Relaxed structures from a DFT study of interstitial Cl in Te (P3121)

They can include metastable forms and reference structures, such as a clean host or a free molecule. Learned potentials proposed many of the starting structures, and made any amorphous part.

A periodic cell (ClTe117, charge -1), relaxed in r2SCAN+rVV10:
118
Lattice="11.1806 11.6192 5.9455 -11.1806 11.6192 -5.9455 -6.7084 11.6192 11.8911" pbc="T T T"
Te -9.968 11.615 -4.009
Te -5.099 8.743 -2.003
Te -7.342 12.75 -2.04
Te -9.531 16.56 -1.998
Te -5.12 16.564 -2.009
Te -7.32 10.668 -0.069
Te -0.627 14.546 -0.12
Te -5.107 6.682 -0.005
Te -0.57 6.68 0.02
Te -9.515 14.494 -0.009
Te -5.141 14.52 0.001
Te -11.751 18.342 -0.019
Te -7.325 18.373 0.012
Te -2.902 18.384 -0.012
Te -0.54 22.15 -0.032
Te -2.92 10.497 0.057
Te -1.088 11.61 1.939
Te -5.546 11.7 1.936
Te -3.29 15.524 1.945
Te 1.16 15.48 1.886
Te -0.999 19.31 1.885
Te 3.46 19.339 1.903
Te -14.447 19.373 1.919
Te -3.258 23.163 1.934
Te -1.038 3.844 1.991
Te 3.439 3.894 1.978
Te -3.295 7.702 1.965
Te 1.201 7.737 1.98
Te 3.465 11.65 2.003
Te -12.167 15.502 1.965
Te -7.739 15.546 1.983
Te -9.981 19.371 1.97
Te -5.533 19.407 1.995
Te -0.599 8.794 3.943
Te -5.054 8.871 3.88
Te -7.302 12.748 3.929
Te -2.841 12.684 3.921
Te 3.846 16.528 3.93
Te -5.048 16.565 3.942
Te -0.591 16.581 3.882
Te -11.839 20.363 3.916
Te 1.642 20.443 3.855
Te -0.559 24.308 3.929
Te -2.819 4.893 3.976
Te 3.848 8.81 3.965
Te 1.631 12.696 3.951
Te 6.116 12.682 3.973
Te -9.534 16.568 3.967
Te -7.323 20.4 3.994
Te -2.777 20.404 3.958
Te -4.87 24.028 4.041
Te -9.578 24.227 4.012
Te -7.447 26.581 5.815
Te -7.299 10.65 5.916
Te -2.835 10.607 5.914
Te 6.079 10.581 5.928
Te -5.052 14.486 5.929
Te -0.595 14.497 5.909
Te -11.817 18.27 5.911
Te -2.783 18.298 5.947
Te 1.643 18.41 5.878
Te -4.652 21.809 5.901
Te -14.045 22.209 5.899
Te -0.473 22.215 5.912
Te 1.649 10.64 5.956
Te 8.335 14.426 5.993
Te -9.526 14.485 5.957
Te 3.864 14.505 5.976
Te -7.313 18.304 5.962
Te -9.73 22.082 5.951
Te -2.744 26.081 5.951
Cl -5.698 24.476 6.788
Te 3.385 19.575 7.82
Te -5.506 11.649 7.906
Te -1.049 11.631 7.905
Te -3.26 15.502 7.907
Te 1.167 15.527 7.902
Te -10.039 19.291 7.908
Te -0.995 19.341 7.909
Te -2.943 23.003 7.926
Te -12.295 23.246 7.893
Te 1.27 23.32 7.902
Te -10.014 27.186 7.885
Te -5.658 27.524 7.858
Te 3.408 11.619 7.983
Te -7.755 15.49 7.96
Te 5.532 15.601 7.993
Te -5.547 19.301 7.972
Te -8.133 23.116 8.021
Te 3.694 16.936 9.811
Te 1.609 20.582 9.837
Te -4.882 24.065 9.814
Te -5.05 32.021 9.849
Te -7.29 12.648 9.907
Te -2.847 12.675 9.876
Te -9.561 16.495 9.94
Te -5.057 16.531 9.911
Te -0.621 16.562 9.89
Te -7.364 20.366 9.922
Te -2.778 20.385 9.906
Te -0.555 24.329 9.894
Te -2.836 28.128 9.866
Te -7.417 28.364 9.885
Te -9.769 24.199 9.989
Te 6.058 18.434 11.841
Te 1.58 18.492 11.833
Te -2.843 26.023 11.843
Te -4.992 29.924 11.807
Te -5.056 14.46 11.896
Te -0.613 14.486 11.879
Te -2.822 18.317 11.898
Te -4.974 22.209 11.891
Te -0.571 22.251 11.891
Te 3.37 19.479 13.841
Te -1.077 27.092 13.842
Te -1.063 19.4 13.873
Te 1.209 23.278 13.879
Te 1.59 20.48 15.846

A periodic cell (ClTe54, charge -1), relaxed in r2SCAN+rVV10:
55
Lattice="-13.4167 0 0 -6.7084 -11.6192 0 -6.7084 3.8731 11.8911" pbc="T T T"
Te -9.57 -8.908 0.006
Te -5.125 -8.802 0.04
Te -5.054 -1.133 0.019
Te -0.635 -1.066 -0.001
Te -11.779 -4.882 0.052
Te -7.166 -4.84 0.118
Te -12.383 -7.803 1.889
Te -7.793 0.055 1.927
Te -16.666 -7.692 2
Te -7.865 -7.717 1.966
Te -14.442 -3.811 1.981
Te -9.995 -3.713 2.004
Te -3.309 0.01 1.984
Te -12.239 0.095 1.979
Te -5.389 -3.795 2.091
Te -9.941 -6.985 3.765
Te -14.046 -6.671 3.904
Te -11.79 -2.72 3.909
Te -9.536 1.089 3.895
Te -18.363 -6.648 3.982
Te -7.237 -2.867 4.002
Te -16.146 -2.758 3.982
Te -5.146 0.809 3.956
Te -13.975 1.133 3.956
Te -8.161 -5.504 5.273
Te -14.105 -8.846 5.915
Te -11.905 -4.915 5.939
Te -9.564 -1.075 5.914
Te -9.913 -9.301 5.988
Te -18.405 -8.739 5.98
Te -16.105 -4.859 6.013
Te -18.61 -1.422 6.022
Te -13.942 -0.973 5.974
Cl -19.64 -5.087 7.039
Te -21.512 -7.894 7.733
Te -12.322 -7.762 7.902
Te -10.015 -3.911 7.87
Te -14.243 -3.779 7.933
Te -16.725 -0.036 7.94
Te -7.779 0.02 7.896
Te -16.583 -7.687 7.977
Te -12.145 0.111 7.952
Te -18.216 -3.576 8.562
Te -23.077 -6.758 9.79
Te -18.303 -6.631 9.933
Te -14.014 -6.622 9.886
Te -11.668 -2.788 9.881
Te -15.895 -2.462 9.935
Te -18.527 1.047 9.893
Te -9.501 1.084 9.876
Te -13.909 1.179 9.856
Te -20.565 -2.756 9.985
Te -20.869 -4.967 11.812
Te -22.961 -1.108 11.886
Te -16.336 2.815 11.87

A periodic cell (ClTe54, charge +1), relaxed in r2SCAN+rVV10:
55
Lattice="-13.4167 0 0 -6.7084 -11.6192 0 -6.7084 3.8731 11.8911" pbc="T T T"
Te -9.58 -1.112 0
Te -14.254 -8.601 0.169
Te -5.284 -0.936 0.171
Te -3.255 -0.071 1.893
Te -16.814 -7.746 2.022
Te -12.135 -7.704 1.961
Te -7.744 -7.735 1.953
Te -14.386 -3.871 1.982
Te -9.974 -3.862 1.967
Te -5.559 -3.858 1.969
Te -12.181 0.01 1.986
Te -7.785 -0.044 1.996
Te -13.92 -6.591 3.842
Te -9.556 -6.703 3.897
Te -16.194 -2.817 3.934
Te -11.749 -2.803 3.916
Te -7.311 -2.796 3.912
Te -13.977 1.033 3.92
Te -9.559 1.022 3.931
Te -4.954 0.962 3.903
Te -18.5 -6.699 4.009
Te -13.672 -8.849 5.681
Te -18.266 -8.818 5.891
Te -16.172 -4.878 5.918
Te -11.754 -4.915 5.935
Te -18.444 -1.128 5.936
Te -13.962 -1.054 5.943
Te -9.555 -1.11 5.933
Te -22.883 -8.807 5.975
Te -7.348 -4.903 5.953
Te -15.928 -8.057 7.248
Te -12.01 -7.736 7.906
Te -10 -3.854 7.929
Te -14.392 -3.841 7.919
Te -7.657 -0.136 7.879
Te -16.639 -0.034 7.901
Te -12.201 0.011 7.934
Te -21.203 -7.677 7.978
Te -18.988 -3.921 7.96
Cl -17.403 -7.676 9.276
Te -13.859 -6.761 9.806
Te -16.192 -2.816 9.849
Te -20.751 -2.707 9.825
Te -18.415 1.021 9.847
Te -23.064 -6.708 9.9
Te -11.77 -2.82 9.877
Te -9.375 0.914 9.858
Te -14.016 1.055 9.857
Te -19.162 -6.258 10.518
Te -20.621 2.792 11.841
Te -11.838 -4.97 11.875
Te -16.169 -4.908 11.871
Te -22.928 -1.082 11.868
Te -18.459 -1.052 11.863
Te -14.032 -1.041 11.865

A periodic cell (ClTe54, charge +1), relaxed in HSE06:
55
Lattice="-13.4167 0 0 -6.7084 -11.6192 0 -6.7084 3.8731 11.8911" pbc="T T T"
Te -14.018 -8.777 0.004
Te -9.611 -8.714 0.021
Te -11.811 -4.969 0.003
Te -16.229 -4.895 0.006
Te -5.005 -1.006 0.001
Te -11.52 -0.396 1.35
Te -16.703 -7.669 1.984
Te -12.321 -7.728 1.992
Te -7.959 -7.634 2.024
Te -10.001 -3.99 1.965
Te -14.508 -3.867 1.995
Te -5.543 -3.883 1.958
Te -7.609 -0.032 1.978
Te -3.386 0.08 2.009
Cl -19.479 -10.434 2.923
Te -18.431 -6.661 3.928
Te -9.682 -6.541 3.902
Te -11.677 -2.862 3.899
Te -7.266 -2.873 3.917
Te -16.246 -2.844 3.931
Te -9.356 0.962 3.898
Te -5.178 1.009 3.942
Te -14.032 -6.724 3.959
Te -21.388 -10.109 4.589
Te -16.253 -4.869 5.947
Te -7.314 -4.887 5.934
Te -11.803 -4.83 5.94
Te -5.125 -1.078 5.939
Te -9.453 -1.043 5.917
Te -14.054 -8.797 5.951
Te -18.387 -8.676 5.957
Te -14.115 -0.832 6
Te -9.869 -8.592 6.086
Te -21.264 -7.732 7.897
Te -16.709 -7.679 7.935
Te -18.994 -3.865 7.919
Te -10.009 -3.879 7.942
Te -14.52 -3.841 7.927
Te -16.791 -0.049 7.91
Te -12.199 0.007 7.857
Te -7.769 0.005 7.936
Te -12.371 -7.729 7.965
Te -13.904 0.95 9.84
Te -22.917 -6.716 9.853
Te -18.505 -6.706 9.852
Te -20.713 -2.857 9.883
Te -16.259 -2.834 9.87
Te -11.733 -2.814 9.887
Te -18.484 0.957 9.873
Te -9.508 1.017 9.879
Te -14.016 -6.736 9.954
Te -15.953 2.681 11.708
Te -20.507 2.787 11.835
Te -11.727 -4.797 11.879
Te -14.002 -1.054 11.883

A periodic cell (ClTe54, charge -1), relaxed in HSE06:
55
Lattice="-13.4167 0 0 -6.7084 -11.6192 0 -6.7084 3.8731 11.8911" pbc="T T T"
Te -9.487 -8.715 0.025
Te -13.704 -8.639 0.043
Te -5.423 -8.373 0.005
Te -11.726 -4.936 0.048
Te -2.935 -4.861 0.001
Te -9.321 -1.477 0.011
Cl -16.437 -10.079 0.865
Te -12.417 -0.05 1.937
Te -3.313 -0.003 1.94
Te -7.778 -7.62 2.021
Te -17.028 -7.394 1.977
Te -14.564 -3.874 1.967
Te -5.582 -3.811 1.979
Te -7.587 -0.433 2.027
Te -12.043 -7.647 2.059
Te -9.987 -3.958 2.073
Te -13.903 -6.737 3.945
Te -16.242 -2.846 3.935
Te -9.37 0.722 3.869
Te -14.04 0.991 3.91
Te -5.014 0.989 3.918
Te -18.618 -6.426 3.978
Te -11.753 -2.909 3.988
Te -7.313 -2.848 3.984
Te -9.496 -6.701 4.061
Te -18.422 -8.662 5.816
Te -13.924 -8.785 5.946
Te -16.275 -4.895 5.934
Te -18.476 -1.05 5.935
Te -14.016 -1.029 5.922
Te -22.964 -8.842 5.958
Te -11.786 -4.894 6.048
Te -9.447 -1.107 5.963
Te -20.798 -4.909 6.082
Te -16.755 -7.707 7.838
Te -12.25 0.079 7.818
Te -21.219 -7.856 7.904
Te -14.524 -3.852 7.919
Te -18.949 -3.84 7.931
Te -16.723 -0.03 7.922
Te -7.734 0.013 7.933
Te -12.252 -7.753 7.963
Te -10.114 -3.862 8.068
Te -18.404 -6.66 9.83
Te -11.92 -2.61 9.847
Te -9.533 1.027 9.81
Te -13.987 1.053 9.819
Te -14.026 -6.758 9.87
Te -20.578 -2.807 9.936
Te -16.215 -2.828 9.893
Te -18.406 0.969 9.902
Te -22.71 -7.005 10.037
Te -11.715 2.864 11.813
Te -14.015 -0.962 11.881
Te -7.391 2.776 11.855

A periodic cell (ClTe54, charge +1), relaxed in DD-RSH-CAM:
55
Lattice="-13.4167 0 0 -6.7084 -11.6192 0 -6.7084 3.8731 11.8911" pbc="T T T"
Te -14.032 -8.799 0.005
Te -9.623 -8.736 0.025
Te -16.24 -4.913 0.01
Te -5.011 -1.029 0.008
Te -11.524 -0.423 1.363
Te -16.683 -7.668 1.985
Te -12.298 -7.724 1.991
Te -7.941 -7.633 2.029
Te -9.979 -3.987 1.959
Te -14.482 -3.864 1.997
Te -5.521 -3.882 1.961
Te -7.586 -0.025 1.982
Te -3.37 0.08 2.02
Cl -19.467 -10.424 2.917
Te -18.442 -6.641 3.928
Te -9.687 -6.511 3.901
Te -7.276 -2.852 3.921
Te -16.259 -2.818 3.928
Te -11.691 -2.846 3.891
Te -9.356 0.985 3.902
Te -14.041 -6.702 3.955
Te -5.187 1.037 3.953
Te -21.39 -10.12 4.573
Te -14.068 -8.819 5.949
Te -16.264 -4.886 5.945
Te -7.326 -4.908 5.934
Te -11.824 -4.849 5.936
Te -9.466 -1.061 5.916
Te -5.136 -1.101 5.945
Te -18.41 -8.689 5.967
Te -14.118 -0.869 5.999
Te -9.87 -8.607 6.097
Te -12.167 -0.004 7.849
Te -21.226 -7.721 7.909
Te -16.693 -7.681 7.934
Te -18.97 -3.866 7.922
Te -9.985 -3.876 7.94
Te -14.499 -3.842 7.926
Te -16.768 -0.056 7.915
Te -7.743 0.004 7.94
Te -12.354 -7.725 7.975
Te -22.928 -6.675 9.838
Te -13.914 0.966 9.829
Te -18.513 -6.684 9.854
Te -20.724 -2.838 9.883
Te -16.269 -2.817 9.868
Te -11.743 -2.796 9.888
Te -18.496 0.975 9.862
Te -9.518 1.034 9.88
Te -14.033 -6.71 9.958
Te -15.964 2.667 11.683
Te -20.528 2.764 11.837
Te -11.738 -4.813 11.873
Te -18.537 -1.118 11.889
Te -14.017 -1.077 11.886

A periodic cell (ClTe54, charge -1), relaxed in DD-RSH-CAM:
55
Lattice="-13.4167 0 0 -6.7084 -11.6192 0 -6.7084 3.8731 11.8911" pbc="T T T"
Te -9.503 -8.737 0.018
Te -13.702 -8.647 0.032
Te -5.432 -8.41 0.002
Te -11.744 -4.954 0.046
Te -2.948 -4.891 0.015
Te -9.349 -1.481 0.003
Cl -16.434 -10.081 0.856
Te -12.405 -0.058 1.945
Te -3.292 0.001 1.943
Te -7.754 -7.627 2.011
Te -16.999 -7.401 1.98
Te -14.538 -3.871 1.975
Te -5.554 -3.808 1.972
Te -7.577 -0.408 2.037
Te -12.022 -7.646 2.06
Te -9.969 -3.949 2.072
Te -16.252 -2.826 3.937
Te -9.374 0.745 3.899
Te -14.045 1.012 3.911
Te -5.019 1.012 3.921
Te -13.908 -6.718 3.95
Te -18.617 -6.416 3.973
Te -11.771 -2.885 3.988
Te -7.316 -2.819 3.975
Te -9.499 -6.676 4.059
Te -18.433 -8.688 5.822
Te -13.938 -8.813 5.949
Te -16.291 -4.915 5.934
Te -18.488 -1.073 5.938
Te -14.026 -1.05 5.93
Te -22.971 -8.862 5.956
Te -11.807 -4.917 6.047
Te -9.466 -1.136 5.965
Te -20.815 -4.932 6.07
Te -16.736 -7.706 7.838
Te -12.227 0.074 7.831
Te -21.197 -7.856 7.901
Te -18.93 -3.838 7.922
Te -14.498 -3.849 7.921
Te -16.698 -0.032 7.925
Te -7.713 0.012 7.938
Te -12.23 -7.749 7.961
Te -10.089 -3.861 8.057
Te -18.412 -6.634 9.826
Te -11.924 -2.603 9.85
Te -9.543 1.042 9.815
Te -14.003 1.07 9.827
Te -14.03 -6.732 9.865
Te -20.587 -2.784 9.928
Te -16.225 -2.803 9.89
Te -18.42 0.986 9.899
Te -22.723 -6.988 10.011
Te -11.728 2.85 11.819
Te -14.033 -0.986 11.883
Te -7.404 2.756 11.857
